La2PdAuSi4 (Amm2)

This crystal was modelled from La2PdNiSi4 (Amm2; itself made from Mg2LaNi by substitution) by replacing Ni by Co, then replacing Co by Au.

How was it computed?
VASP relaxed the cell in PBEsol, with PBE PAW potentials (Si, Pd, La, Au), a 450 eV cutoff, Gaussian smearing of 0.1 eV. A copy was also relaxed with the machine-learned potential MACE-MPA-0.

Computing times, on virtual CPUs of a shared server
Method | k-points | One run
PBEsol (VASP) | 6×10×10 | 2.9 min on 8 CPUs
r2SCAN+rVV10 (VASP) | 6×10×10 | 14 min on 8 CPUs
MACE-MPA-0 | n/a | under 1 s on 1 CPU
One run is the wall time to compute the 8-atom cell from scratch, at fixed geometry with those k-points, plus any analysis of its bands, orbitals and charges, which differs between methods.

A machine-learned potential finds that this structure, once disturbed, distorts and gains at least 86 meV per atom. The density of states is a broadened average over interpolated bands, and can be 20% or more from the value at the Fermi level itself.

Where are the atoms?
The crystal is orthorhombic (Amm2). Its primitive cell in POSCAR format:
La2PdAuSi4
1.0
6.5713 0 0
0 2.0742 5.7929
0 -2.0742 5.7929
Si Au Pd La
4 1 1 2
Direct
0.7035 0.1537 0.1537
0.8135 0.8539 0.8539
0.2965 0.1537 0.1537
0.1865 0.8539 0.8539
0.5 0.7002 0.7002
0 0.2918 0.2918
0 0.5672 0.5672
0.5 0.4256 0.4256

What does the calculation predict?
Formation energy (eV/atom): PBEsol gives −0.629, MACE-MPA-0 gives −0.585
Volume per atom (Å³): PBEsol gives 19.74, MACE-MPA-0 gives 20.52
Density of states at E_F (states/eV per atom): PBEsol gives 0.47

It has no band gap in PBEsol.

What is known of its stability?
At 0 K, MACE-MPA-0 finds almost no stiffness against one strain.